Relaxed structures: LiInO2

Hydrostatic pressure was applied to LiInO2. The atoms and the lattice relaxed at each pressure.

LiInO2 (I41/amd), relaxed in PBEsol+D3(BJ) (SIESTA):
{"group": "I4_1/amd", "origin": 2, "cell": {"a": 4.367, "c": 9.047}, "sites": [["In", "4b", 0, 0.25, 0.375], ["Li", "4a", 0, 0.25, 0.875], ["O", "8e", 0, 0.25, 0.1345]]}

LiInO2 (I41/amd), at 5 GPa, relaxed in PBEsol (VASP):
{"group": "I4_1/amd", "origin": 2, "cell": {"a": 4.314, "c": 8.93}, "sites": [["In", "4b", 0, 0.25, 0.375], ["Li", "4a", 0, 0.25, 0.875], ["O", "8e", 0, 0.25, 0.1328]]}

LiInO2 (I41/amd), at 5 GPa, relaxed in PBEsol+D3(BJ) (SIESTA):
{"group": "I4_1/amd", "origin": 2, "cell": {"a": 4.328, "c": 8.815}, "sites": [["In", "4b", 0, 0.25, 0.375], ["Li", "4a", 0, 0.25, 0.875], ["O", "8e", 0, 0.25, 0.1293]]}

LiInO2 (I41/amd), at 10 GPa, relaxed in PBEsol (VASP):
{"group": "I4_1/amd", "origin": 2, "cell": {"a": 4.284, "c": 8.72}, "sites": [["In", "4b", 0, 0.25, 0.375], ["Li", "4a", 0, 0.25, 0.875], ["O", "8e", 0, 0.25, 0.1282]]}

LiInO2 (I41/amd), at 10 GPa, relaxed in PBEsol+D3(BJ) (SIESTA):
{"group": "I4_1/amd", "origin": 2, "cell": {"a": 4.296, "c": 8.639}, "sites": [["In", "4b", 0, 0.25, 0.375], ["Li", "4a", 0, 0.25, 0.875], ["O", "8e", 0, 0.25, 0.1254]]}

LiInO2 (I41/amd), at 20 GPa, relaxed in PBEsol (VASP):
{"group": "I4_1/amd", "origin": 2, "cell": {"a": 4.225, "c": 8.457}, "sites": [["In", "4b", 0, 0.25, 0.375], ["Li", "4a", 0, 0.25, 0.875], ["O", "8e", 0, 0.25, 0.1224]]}

LiInO2 (I41/amd), at 20 GPa, relaxed in LDA (GPAW):
{"group": "I4_1/amd", "origin": 2, "cell": {"a": 4.184, "c": 8.4}, "sites": [["In", "4b", 0, 0.25, 0.375], ["Li", "4a", 0, 0.25, 0.875], ["O", "8e", 0, 0.25, 0.1232]]}

LiInO2 (I41/amd), at 20 GPa, relaxed in PBEsol+D3(BJ) (SIESTA):
{"group": "I4_1/amd", "origin": 2, "cell": {"a": 4.226, "c": 8.417}, "sites": [["In", "4b", 0, 0.25, 0.375], ["Li", "4a", 0, 0.25, 0.875], ["O", "8e", 0, 0.25, 0.12]]}
